NbPt3 (P4/mmm)

NbPt3 was derived from MoPt3 (P4/mmm) by replacing Mo by Nb.

How was it computed?
The DFT code relaxed the cell in PBEsol, with the DFT code's soft PAW datasets, plane waves to 420 eV, Gaussian smearing of 0.1 eV. A copy was also relaxed with the hybrid HSE06.

Computing times, on virtual CPUs of a shared AMD EPYC server
Method | k-points | One run
PBEsol | 13×13×4 | 14 s on 1 CPU
r2SCAN | 13×13×4 | 25 s on 1 CPU
HSE06 | 11×11×3 | 46 s on 2 CPUs
PBEsol+DMFT (w2dynamics) | 20×20×8 | not given
One run is the wall time to compute the 4-atom cell from scratch, at fixed geometry with those k-points, plus any analysis of its bands, orbitals and charges, which differs between methods. DMFT's k-points and times are for primitive cells, which can have fewer atoms, and one run covers its bands and all the iterations of its loop.

The plasma energy is the unscreened one, from the bands' slopes on the Fermi surface, which was sampled on a fine grid of its own, and not on the k-mesh. It is not the plasmon's energy, which is shifted by transitions between bands. Among metals that have been measured, Drude fits to optical data mostly come within 10% of such values for simple and noble metals. They are up to about 40% lower for transition metals and their compounds, and lower still for strongly correlated ones. The mean over directions is a root mean square, and can be far from the value in any one direction: here the values in the basal plane and along c differ by a factor of up to 1.6. Spin-orbit coupling can matter with Pt: in tests on metals with 5d elements, it lowered the plasma energy by 5% typically and 17% at most. The resistivity is only the part that phonons cause in a perfect, ordered crystal, by the Boltzmann equation with harmonic phonons and no thermal expansion. In tests, half of 74 compounds measured 1.1 to 2 times r2SCAN's value, or 1.2 to 2.1 times PBEsol's, in part from their defects. A quarter measured more, carbides often several times as much, and a few about a third less than was computed. Spin-orbit coupling is left out, and can matter with Pt: in tests with Ta, W, Re, Ir and Pt, leaving it out put the resistivity 4 to 36% low. The mean over directions is the inverse of the mean conductivity, and is near a polycrystal's value. HSE06 tends to make a metal's bands too wide and its moments too large, so a GGA is often nearer to measurement.

What does the calculation predict?
Property | Method and value
Formation energy (eV/atom) | PBEsol gives −0.449, HSE06 gives −0.524
Volume per atom (Å³) | PBEsol gives 15.45, HSE06 gives 15.59
Resistivity from phonons at 300 K (mean over directions), in μΩ cm | PBEsol gives 10.64
Drude plasma energy (mean over directions), in eV | PBEsol gives 7.01

It has no band gap in PBEsol, and the states at the Fermi level are mainly Pt d and Nb d. It has none in HSE06 either. Dynamical mean-field theory (PBEsol+DMFT in w2dynamics; U = 3 eV and J = 0.48 eV on Nb d) describes the paramagnet at 600 K. Such results depend on U and J. The paramagnet is a Fermi liquid. It has a mass enhancement of 1.0 and no large unscreened d moment.

What is known of its stability?
At 0 K, PBEsol finds no imaginary vibration in a supercell of 200 atoms.

Where are the atoms?
Tetragonal, P4/mmm (No. 123), with a = 2.781 Å, c = 7.992 Å
Nb 1a (0, 0, 0)
Pt 1b (0, 0, 1/2), 2h (1/2, 1/2, 0.244)